Relaxed structures: MgTi2O5

Films of MgTi2O5 with (001) faces were cut to different thicknesses. Each has the bulk's composition, and bare surfaces. The in-plane lattice was held at the bulk's, and all atoms relaxed.

The (001) surface of MgTi2O5 (Cmcm), 5.0 Å film, relaxed in PBEsol (Quantum ESPRESSO):
8
Lattice="5.2029 0.0007 0 -1.3352 3.4794 0 0 0 16.7579" pbc="T T F"
O 0.903 2.343 6.344
Ti 1.177 0.452 6.671
O 3.507 3.342 6.983
O 2.007 0.77 8.379
Mg 2.205 2.842 8.379
O 3.507 3.342 9.775
Ti 1.177 0.452 10.087
O 0.903 2.343 10.414

The (001) surface of MgTi2O5 (Cmcm), 10.0 Å film, relaxed in PBEsol (Quantum ESPRESSO):
16
Lattice="5.2029 0.0007 0 -1.3352 3.4794 0 0 0 21.7535" pbc="T T F"
O 0.975 2.37 6.399
Ti 1.226 0.47 6.713
O 3.548 3.357 6.972
Mg 2.165 2.827 8.247
O 2.01 0.771 8.41
O 3.455 3.322 9.742
Ti 1.218 0.467 10.268
O 1.023 2.388 10.263
O 2.845 1.092 11.49
Ti 2.65 3.013 11.486
O 0.413 0.158 12.012
O 1.858 2.709 13.344
Mg 1.702 0.653 13.506
O 0.32 0.123 14.781
Ti 2.642 3.01 15.04
O 2.893 1.11 15.354

The (001) surface of MgTi2O5 (Cmcm), 15.0 Å film, relaxed in PBEsol (Quantum ESPRESSO):
24
Lattice="5.2029 0.0007 0 -1.3352 3.4794 0 0 0 26.7491" pbc="T T F"
O 0.956 2.363 6.392
Ti 1.208 0.463 6.706
O 3.53 3.351 6.971
Mg 2.15 2.821 8.252
O 1.993 0.765 8.403
O 3.434 3.314 9.744
Ti 1.189 0.456 10.245
O 1.005 2.382 10.269
O 2.828 1.085 11.499
Ti 2.635 3.007 11.526
O 0.401 0.154 12.008
Mg 1.773 0.68 13.375
O 1.897 2.724 13.375
O 0.401 0.154 14.741
Ti 2.635 3.007 15.223
O 2.828 1.085 15.25
Ti 1.189 0.456 16.504
O 1.005 2.382 16.481
O 3.434 3.314 17.005
O 1.993 0.765 18.346
Mg 2.15 2.821 18.497
O 3.53 3.351 19.778
Ti 1.208 0.463 20.043
O 0.956 2.363 20.357
